Computed properties of Cd4Te2SeS (P-42m)

This crystal was built from CdSe (F-43m) by replacing 25% of the Se by S in an ordered pattern, then replacing 66.7% of the Se by Te in an ordered pattern.

Structure relaxed by PBEsol in the program GPAW. Relaxed separately: the machine-learned potential SevenNet-l3i5.

Computing times, on virtual CPUs of a shared server
Method | k-points | One run
PBEsol (GPAW) | 4×4×4 | 92 s on 2 CPUs
SevenNet-l3i5 | n/a | under 1 s on 1 CPU
One run is the wall time to compute the 8-atom cell from scratch, at fixed geometry with those k-points, plus any analysis of its bands, orbitals and charges, which differs between methods.

Spin-orbit coupling is left out of the properties listed below, though the crystal holds Te. The formation energy's elemental references include the S8 molecule.

{"space_group": "P-42m (No. 111)", "abc_angstrom": [6.217, 6.217, 6.188], "angles": [90, 90, 90], "sites": [["S", "1b", 0.5, 0.5, 0.5], ["Te", "2e", 0, 0.5, 0], ["Se", "1c", 0, 0, 0.5], ["Cd", "4n", 0.2563, 0.2563, 0.7268]]}

Cd has 1 S at 2.56, 1 Se at 2.65 and 2 Te at 2.77 Å.

Band gap (eV): PBEsol gives 0.44
Formation energy (eV/atom): PBEsol gives −0.466, SevenNet-l3i5 gives −0.532
Volume per atom (Å³): PBEsol gives 29.89, SevenNet-l3i5 gives 31.98
Bulk modulus (GPa): PBEsol gives 49, SevenNet-l3i5 gives 40
Harmonic-mean electron mass (m_e): PBEsol gives 0.054
Harmonic-mean hole mass (m_e): PBEsol gives 0.14
Shear modulus (GPa): PBEsol gives 15, SevenNet-l3i5 gives 13
Debye temperature from elasticity (K): PBEsol gives 176, SevenNet-l3i5 gives 164

In PBEsol the gap is direct in this ordered cell. The force field Stillinger-Weber disagrees on the Debye temperature from elasticity, giving 226 K.

At 0 K, PBEsol finds no imaginary vibration at the zone centre. Its PBEsol energy of mixing from Cd4Se3S and Cd4Te3S in the P-43m structure is +8 meV/atom.